Relaxed structures: CoCl2

One point defect at a time was put into a sheet of CoCl2: Cl vacancy; Co-on-Cl antisite; Co vacancy. The perfect cell has 36 atoms. Its lattice was held, and the atoms relaxed.

A neutral Cl vacancy in a sheet of CoCl2, 36-atom cell, spin-polarized, relaxed in PBE:
35
Lattice="10.6518 -6.1498 0 0 12.2997 0 0 0 15.6813" pbc="T T F"
Cl 7.116 -2.059 6.488
Cl 3.571 -1.991 6.525
Cl 5.285 0.978 6.525
Cl 8.877 1.025 6.491
Cl 0.061 4.088 6.525
Cl 3.489 4.088 6.525
Cl 7.086 4.091 6.488
Cl 10.632 4.159 6.525
Cl 8.918 7.128 6.525
Cl 1.775 7.192 6.488
Cl 5.326 7.175 6.491
Co 5.353 -3.082 7.817
Co 8.883 -3.079 7.796
Co 7.121 -0.019 7.817
Co 5.32 3.071 7.796
Co 8.85 3.068 7.817
Co 7.082 6.13 7.817
Co 0.007 6.177 7.817
Co 3.544 6.177 7.817
Co 1.775 9.232 7.796
Co 3.724 -0.1 8.03
Co 1.775 3.275 8.03
Co 10.478 6.05 8.03
Cl 1.775 -0.967 9.077
Cl 8.906 -1.035 9.133
Cl 0.051 2.021 9.077
Cl 3.5 2.021 9.077
Cl 7.078 2.029 9.133
Cl 10.646 2.08 9.133
Cl 5.297 5.115 9.133
Cl 3.557 8.23 9.133
Cl 7.124 8.179 9.133
Cl 5.434 -1.088 9.248
Cl 8.768 5.062 9.248
Cl 1.775 5.25 9.248

A neutral Co-on-Cl antisite in a sheet of CoCl2, 36-atom cell, spin-polarized, relaxed in PBE:
36
Lattice="10.6518 -6.1498 0 0 12.2997 0 0 0 15.6813" pbc="T T F"
Cl 8.996 -5.125 6.521
Cl 7.097 -2.047 6.482
Cl 3.491 -1.947 6.521
Cl 5.207 1.025 6.521
Cl 8.877 1.025 6.501
Cl 0.059 3.997 6.521
Cl 3.491 3.997 6.521
Cl 7.106 4.102 6.482
Cl 1.775 7.17 6.482
Cl 5.326 7.175 6.501
Cl 0.06 10.353 6.521
Co 1.775 1.025 6.762
Co 5.324 -3.051 7.819
Co 8.888 -3.082 7.835
Co 7.079 -0.01 7.819
Co 5.314 3.068 7.835
Co 8.879 3.099 7.819
Co 0.02 6.136 7.819
Co 3.531 6.136 7.819
Co 7.123 6.14 7.819
Co 1.775 9.238 7.835
Co 0.095 0.055 7.884
Co 3.456 0.055 7.884
Co 1.775 2.966 7.884
Cl 8.885 -1.028 9.122
Cl 7.094 2.044 9.122
Cl 10.65 2.059 9.122
Cl 5.317 5.121 9.122
Cl 3.552 8.209 9.122
Cl 7.109 8.194 9.122
Cl 1.775 -1.005 9.211
Cl 5.342 -1.034 9.164
Cl 0.018 2.04 9.211
Cl 3.533 2.04 9.211
Cl 1.775 5.144 9.164
Cl 8.86 5.115 9.164

A neutral Co vacancy in a sheet of CoCl2, 36-atom cell, spin-polarized, relaxed in PBE:
35
Lattice="10.6518 -6.1498 0 0 12.2997 0 0 0 15.6813" pbc="T T F"
Cl 8.753 -5.053 6.472
Cl 7.104 -2.055 6.539
Cl 3.538 -2.043 6.494
Cl 5.32 1.025 6.539
Cl 8.88 1.03 6.539
Cl 1.899 1.097 6.472
Cl 0 4.086 6.494
Cl 3.548 4.094 6.539
Cl 7.114 4.107 6.494
Cl 1.772 7.18 6.539
Cl 5.332 7.175 6.539
Cl 0 10.107 6.472
Co 8.938 -3.182 7.841
Co 5.326 -3.075 7.841
Co 3.427 0 7.841
Co 7.101 0 7.841
Co 1.714 2.968 7.841
Co 5.326 3.075 7.841
Co 8.938 3.182 7.841
Co 0 6.15 7.841
Co 3.551 6.15 7.841
Co 7.225 6.15 7.841
Co 1.714 9.332 7.841
Cl 5.32 -1.025 9.143
Cl 8.88 -1.03 9.143
Cl 7.104 2.055 9.143
Cl 1.772 5.12 9.143
Cl 5.332 5.124 9.143
Cl 3.548 8.205 9.143
Cl 7.114 -4.107 9.187
Cl 1.899 -1.097 9.21
Cl 3.538 2.043 9.187
Cl 0 2.193 9.21
Cl 8.753 5.053 9.21
Cl 0 8.214 9.187
